Orthorhombic RbCsGaF5 from first principles

RbCsGaF5 was derived from RbKAlF5 (Pmmm) by replacing Al by Ga, then replacing K by Cs.

Method
The geometry is from r2SCAN (our DFT code, 500 eV cutoff) under symmetry constraints. Single-point runs followed with the hybrid HSE06 (VASP). Values from PBEsol (our DFT code) follow a separate relaxation.

Computing times, on virtual CPUs of a shared AMD EPYC server
Method | k-points | One run
r2SCAN (our DFT code) | 7×4×4 | 38 s on 1 CPU
PBEsol (our DFT code) | 7×4×4 | 22 s on 1 CPU
r2SCAN+D4 (our DFT code) | 7×4×4 | 22 s on 1 CPU
HSE06 (VASP) | 4×3×2 | not given
DD-RSH-CAM (VASP) | 4×3×2 | not given
HSE06+BSE (VASP) | 6×4×4 | not given
One run is the wall time to compute the 8-atom cell from scratch, at fixed geometry with those k-points, plus any analysis of its bands, orbitals and charges, which differs between methods. One run of DD-RSH-CAM (VASP) leaves out the run for its permittivity. The time of a method with +BSE in its name includes its semilocal bands and screening, but not the run whose gap it borrows.

Structure
data_RbCsGaF5
_symmetry_space_group_name_H-M 'Pmmm'
_symmetry_Int_Tables_number 47
_cell_length_a 3.95
_cell_length_b 6.155
_cell_length_c 6.605
_cell_angle_alpha 90
_cell_angle_beta 90
_cell_angle_gamma 90
loop_
_atom_site_label
_atom_site_fract_x
_atom_site_fract_y
_atom_site_fract_z
F1 0 0.5 0
F2 0.5 0.2843 0.1992
Ga1 0.5 0.5 0
Cs1 0 0.5 0.5
Rb1 0 0 0

Ga has 6 F at 1.87 to 1.97 Å.

Properties
Property | r2SCAN | HSE06 | PBEsol
Band gap (eV) | 6.60 | 7.85 | 5.73
Formation energy (eV/atom) | −3.054 | n/a | −2.815
Volume per atom (Å³) | 20.07 | n/a | 19.91
Mean static permittivity | 5.6 | n/a | 6.5
Bulk modulus (GPa) | n/a | n/a | 25
Harmonic-mean electron mass (m_e) | 0.561 | n/a | 0.558

In r2SCAN the gap is indirect; the valence edge is mainly F p. The hybrid DD-RSH-CAM in the program VASP disagrees on the band gap, giving 12.45 eV. LMBJ in the program VASP has no result, as it failed a test of convergence. Excitons were added by the Bethe-Salpeter equation (HSE06+BSE, in VASP), on PBEsol bands moved rigidly to the gap of HSE06. In tests, such excitons' binding energies lay up to 35% above those of published calculations. The ions are held still. In a polar crystal their screening weakens the real binding, at times severalfold if it is well under 1 eV. The equation's k-mesh and limited bands can put its refractive index 5% off, or 10% near the absorption edge. HSE06's gap is often 1 to 3 eV too narrow in a wide-gap crystal, and about 1 eV in a thin film, which puts the excitons too low by as much, and an index up to 15% too high. In HSE06+BSE, the lowest direct exciton's binding energy is 2.01 eV, the lowest bright exciton's energy is 6.40 eV and the mean refractive index at 589 nm is 1.50. The binding energy counts from the smallest direct gap, and that exciton is dark or weak.

Stability
At 0 K, r2SCAN finds no imaginary vibration at the zone centre.